Relaxed structures: In2AlP2Sb

In In2AlP2Sb, one Sb atom in 5 was replaced by Ge or Sn. All runs used one cell of 30 atoms, in which the atoms and the lattice relaxed.

In2AlP2Sb (Cm), relaxed in r2SCAN (VASP):
{"group": "Cm", "cell": {"a": 7.344, "b": 12.582, "c": 4.241, "beta": 125.27}, "sites": [["Al", "2a", 0.465, 0.5, 0.965], ["In", "4b", 0.0178, 0.3243, 0.0177], ["P", "4b", 0.2609, 0.3387, 0.7609], ["Sb", "2a", 0.2277, 0, 0.7277]]}

In2AlP2Sb (Cm), relaxed in PBEsol (GPAW):
{"group": "Cm", "cell": {"a": 7.299, "b": 12.527, "c": 4.216, "beta": 125.28}, "sites": [["Al", "2a", 0.4658, 0.5, 0.9658], ["In", "4b", 0.0175, 0.3242, 0.0174], ["P", "4b", 0.2599, 0.3381, 0.7599], ["Sb", "2a", 0.2293, 0, 0.7295]]}

Ge substituting for Sb in In2AlP2Sb (Cm), 1 in 5, relaxed in r2SCAN (VASP):
30
Lattice="-6.294 6.2904 -2.9956 -6.294 -6.2904 -2.9956 -8.3814 0 5.9686" pbc="T T T"
Sb -10.479 0 -4.599
In -10.481 -2.237 -2.899
In -6.306 -2.213 -2.89
In -10.481 2.237 -2.899
In -6.306 2.213 -2.89
P -4.184 -2.021 -1.455
P -4.184 2.021 -1.455
P -12.575 -2.019 -1.422
P -8.404 -2.017 -1.406
P -12.575 2.019 -1.422
P -8.404 2.017 -1.406
Al -16.755 0 -0.238
Al -12.437 0 -0.175
Al -8.513 0 -0.156
Al -4.221 0 -0.245
In -12.574 -4.077 0.103
In -8.389 -4.085 0.107
In -12.574 4.077 0.103
In -8.389 4.085 0.107
Ge -10.494 0 1.35
Sb -14.635 0 1.357
Sb -6.334 0 1.37
Sb -2.108 0 1.366
P -14.7 -4.263 1.538
P -14.7 4.263 1.538
P -10.481 -4.247 1.578
P -10.481 4.247 1.578
In -10.472 -2.063 2.959
In -10.472 2.063 2.959
Al -8.372 0 5.737

Ge substituting for Sb in In2AlP2Sb (Cm), 1 in 5, relaxed in PBEsol (GPAW):
30
Lattice="-6.2586 6.2665 -2.9782 -6.2586 -6.2665 -2.9782 -8.3334 0 5.9322" pbc="T T T"
Sb -10.42 0 -4.561
In -10.424 -2.229 -2.883
In -6.268 -2.205 -2.876
In -10.424 2.229 -2.883
In -6.268 2.205 -2.876
P -4.158 -2.022 -1.452
P -4.158 2.022 -1.452
P -12.508 -2.018 -1.421
P -8.354 -2.015 -1.406
P -12.508 2.018 -1.421
P -8.354 2.015 -1.406
Al -16.66 0 -0.234
Al -12.368 0 -0.174
Al -8.462 0 -0.154
Al -4.196 0 -0.239
In -12.503 -4.06 0.098
In -8.344 -4.067 0.101
In -12.503 4.06 0.098
In -8.344 4.067 0.101
Sb -14.551 0 1.355
Ge -10.435 0 1.361
Sb -6.298 0 1.369
Sb -2.095 0 1.366
P -14.616 -4.238 1.522
P -14.616 4.238 1.522
P -10.423 -4.222 1.563
P -10.423 4.222 1.563
In -10.411 -2.064 2.945
In -10.411 2.064 2.945
Al -8.321 0 5.706

Sn substituting for Sb in In2AlP2Sb (Cm), 1 in 5, spin-polarized, relaxed in r2SCAN (VASP):
30
Lattice="-6.3015 6.3092 -3.0331 -6.3015 -6.3092 -3.0331 -8.3849 0 6.0297" pbc="T T T"
Sb -10.49 0 -4.671
In -10.512 -2.221 -2.942
In -6.278 -2.22 -2.922
In -10.512 2.221 -2.942
In -6.278 2.22 -2.922
P -12.62 -2.05 -1.472
P -8.407 -2.034 -1.469
P -12.62 2.05 -1.472
P -8.407 2.034 -1.469
P -4.195 -2.033 -1.43
P -4.195 2.033 -1.43
Al -16.764 0 -0.257
Al -12.545 0 -0.296
Al -8.407 0 -0.278
Al -4.205 0 -0.227
In -12.59 -4.087 0.099
In -8.416 -4.08 0.084
In -12.59 4.087 0.099
In -8.416 4.08 0.084
Sb -14.65 0 1.375
Sn -10.511 0 1.38
Sb -6.338 0 1.387
Sb -2.104 0 1.391
P -14.69 -4.267 1.576
P -10.492 -4.275 1.584
P -14.69 4.267 1.576
P -10.492 4.275 1.584
In -10.47 -2.169 3.078
In -10.47 2.169 3.078
Al -8.377 0 5.808

Sn substituting for Sb in In2AlP2Sb (Cm), 1 in 5, spin-polarized, relaxed in PBEsol (GPAW):
30
Lattice="-6.2768 6.2879 -3.003 -6.2768 -6.2879 -3.003 -8.3551 0 5.9765" pbc="T T T"
Sb -10.454 0 -4.614
In -10.472 -2.214 -2.909
In -6.254 -2.214 -2.896
In -10.472 2.214 -2.909
In -6.254 2.214 -2.896
P -12.572 -2.047 -1.457
P -8.37 -2.032 -1.46
P -12.572 2.047 -1.457
P -8.37 2.032 -1.46
P -4.174 -2.035 -1.424
P -4.174 2.035 -1.424
Al -12.51 0 -0.268
Al -8.379 0 -0.254
Al -16.709 0 -0.244
Al -4.183 0 -0.219
In -12.541 -4.073 0.097
In -8.384 -4.062 0.084
In -12.541 4.073 0.097
In -8.384 4.062 0.084
Sb -14.607 0 1.374
Sn -10.467 0 1.379
Sb -6.3 0 1.382
Sb -2.091 0 1.391
P -10.454 -4.253 1.567
P -14.635 -4.245 1.554
P -14.635 4.245 1.554
P -10.454 4.253 1.567
In -10.435 -2.166 3.049
In -10.435 2.166 3.049
Al -8.35 0 5.756
